Relaxed structures: TiCoPtCu

Superlattices of TiCoPtCu and TiRuPtCu were built with (001) interfaces. Each has n planes of Co and then n of Ru, and n was varied. Indices refer to the conventional cell of the ordered crystal (Pmmm). On the tetragonal axes of the simpler crystal in which Cu and Ti aren't told apart, (001) is of the type {100}. Each stands free: its atoms and lattice relaxed, so the two kinds of layer share one in-plane lattice. The two pure crystals are given unstrained, in the same structure.

Ti2CoRuPt2Cu2 (Pmmm), 2 + 2 superlattice, relaxed in PBEsol (Quantum ESPRESSO):
{"group": "Pmmm", "cell": {"a": 3.538, "b": 3.751, "c": 15.79}, "sites": [["Co", "2t", 0.5, 0.5, 0.3795], ["Cu", "1e", 0, 0.5, 0], ["Cu", "1g", 0, 0.5, 0.5], ["Cu", "2r", 0, 0.5, 0.2569], ["Pt", "1b", 0.5, 0, 0], ["Pt", "1d", 0.5, 0, 0.5], ["Pt", "2s", 0.5, 0, 0.258], ["Ru", "2t", 0.5, 0.5, 0.1293], ["Ti", "2q", 0, 0, 0.1265], ["Ti", "2q", 0, 0, 0.377]]}
